Relaxed structures: Pd3Cu7

Films of Pd3Cu7 with (100) faces were cut to different thicknesses. Each has the bulk's composition, and bare surfaces. Indices refer to the conventional cell of the ordered crystal (C2/m). On the cubic axes of the simpler crystal in which Cu and Pd aren't told apart, (100) is of the type {110}. The in-plane lattice was held at the bulk's, and all atoms relaxed.

The (100) surface of Pd3Cu7 (C2/m), 6.4 Å film, relaxed in r2SCAN:
10
Lattice="5.198 0.0008 0 -0.0005 3.7377 0 0 0 18.1509" pbc="T T F"
Pd 1.104 1.864 6.56
Cu 3.703 1.864 6.604
Cu 2.402 3.733 7.76
Cu 5.003 3.733 7.76
Cu 1.104 1.864 9.075
Pd 3.703 1.864 9.075
Cu 2.402 3.733 10.391
Cu 5.003 3.733 10.391
Cu 3.703 1.864 11.547
Pd 1.104 1.864 11.591

The (100) surface of Pd3Cu7 (C2/m), 6.4 Å film, relaxed in PBEsol:
10
Lattice="5.1722 0.0009 0 -0.0004 3.7175 0 0 0 18.1509" pbc="T T F"
Pd 1.098 1.854 6.572
Cu 3.684 1.854 6.611
Cu 2.39 3.713 7.767
Cu 4.978 3.713 7.767
Cu 1.098 1.854 9.075
Pd 3.684 1.854 9.075
Cu 2.39 3.713 10.383
Cu 4.978 3.713 10.383
Cu 3.684 1.854 11.54
Pd 1.098 1.854 11.579

The (100) surface of Pd3Cu7 (C2/m), 12.9 Å film, relaxed in r2SCAN:
20
Lattice="5.198 0.0008 0 -0.0005 3.7377 0 0 0 24.5981" pbc="T T F"
Pd 1.11 1.861 6.512
Cu 3.708 1.861 6.608
Cu 5.011 3.73 7.749
Cu 2.402 3.73 7.752
Cu 1.105 1.861 9.029
Pd 3.705 1.861 9.092
Cu 4.993 3.73 10.346
Cu 2.394 3.73 10.352
Pd 1.077 1.861 11.589
Cu 3.632 1.861 11.661
Cu 2.278 3.73 12.937
Pd 4.834 3.73 13.009
Cu 3.516 1.861 14.246
Cu 0.917 1.861 14.252
Pd 2.206 3.73 15.506
Cu 4.806 3.73 15.569
Cu 0.9 1.861 16.85
Cu 3.508 1.861 16.846
Cu 2.203 3.73 17.99
Pd 4.801 3.73 18.086

The (100) surface of Pd3Cu7 (C2/m), 12.9 Å film, relaxed in PBEsol:
20
Lattice="5.1722 0.0009 0 -0.0004 3.7175 0 0 0 24.5981" pbc="T T F"
Pd 1.106 1.851 6.545
Cu 3.691 1.851 6.631
Cu 2.392 3.71 7.775
Cu 4.986 3.71 7.773
Cu 1.099 1.851 9.05
Pd 3.686 1.851 9.107
Cu 2.38 3.71 10.362
Cu 4.966 3.71 10.356
Pd 1.067 1.851 11.598
Cu 3.612 1.851 11.664
Cu 2.269 3.71 12.934
Pd 4.815 3.71 13
Cu 0.916 1.851 14.242
Cu 3.501 1.851 14.236
Pd 2.196 3.71 15.491
Cu 4.783 3.71 15.548
Cu 0.895 1.851 16.826
Cu 3.49 1.851 16.823
Cu 2.19 3.71 17.967
Pd 4.776 3.71 18.053

The (100) surface of Pd3Cu7 (C2/m), 19.3 Å film, relaxed in r2SCAN:
30
Lattice="5.198 0.0008 0 -0.0005 3.7377 0 0 0 31.0453" pbc="T T F"
Pd 1.128 1.858 6.505
Cu 3.726 1.859 6.6
Cu 2.422 3.727 7.74
Cu 5.028 3.728 7.733
Cu 1.125 1.858 9.02
Pd 3.723 1.859 9.083
Cu 2.414 3.727 10.342
Cu 5.014 3.728 10.325
Pd 1.093 1.858 11.577
Cu 3.645 1.859 11.648
Cu 2.286 3.727 12.937
Pd 4.844 3.728 12.977
Cu 0.927 1.858 14.243
Cu 3.522 1.859 14.233
Pd 2.208 3.727 15.523
Cu 4.807 3.728 15.523
Cu 0.893 1.858 16.812
Cu 3.489 1.859 16.802
Cu 2.129 3.727 18.108
Pd 4.77 3.728 18.068
Cu 0.771 1.858 19.397
Pd 3.322 1.859 19.468
Cu 2.001 3.727 20.703
Cu 4.599 3.728 20.72
Pd 0.692 1.858 21.962
Cu 3.291 1.859 22.025
Cu 1.993 3.727 23.306
Cu 4.585 3.728 23.312
Cu 0.69 1.858 24.445
Pd 3.288 1.859 24.54

The (100) surface of Pd3Cu7 (C2/m), 19.3 Å film, relaxed in PBEsol:
30
Lattice="5.1722 0.0009 0 -0.0004 3.7175 0 0 0 31.0453" pbc="T T F"
Pd 1.107 1.848 6.553
Cu 3.692 1.849 6.639
Cu 2.395 3.707 7.78
Cu 4.987 3.708 7.774
Cu 1.104 1.848 9.057
Pd 3.69 1.849 9.113
Cu 2.387 3.707 10.368
Cu 4.974 3.708 10.352
Pd 1.073 1.848 11.601
Cu 3.616 1.849 11.667
Cu 2.269 3.707 12.95
Pd 4.817 3.708 12.987
Cu 0.921 1.848 14.248
Cu 3.504 1.849 14.239
Pd 2.197 3.707 15.523
Cu 4.783 3.708 15.523
Cu 0.89 1.848 16.806
Cu 3.473 1.849 16.797
Cu 2.124 3.707 18.096
Pd 4.748 3.708 18.058
Cu 0.778 1.848 19.378
Pd 3.32 1.849 19.444
Cu 2.006 3.707 20.677
Cu 4.592 3.708 20.693
Pd 0.704 1.848 21.932
Cu 3.29 1.849 21.989
Cu 1.999 3.707 23.265
Cu 4.578 3.708 23.271
Cu 0.702 1.848 24.406
Pd 3.287 1.849 24.492
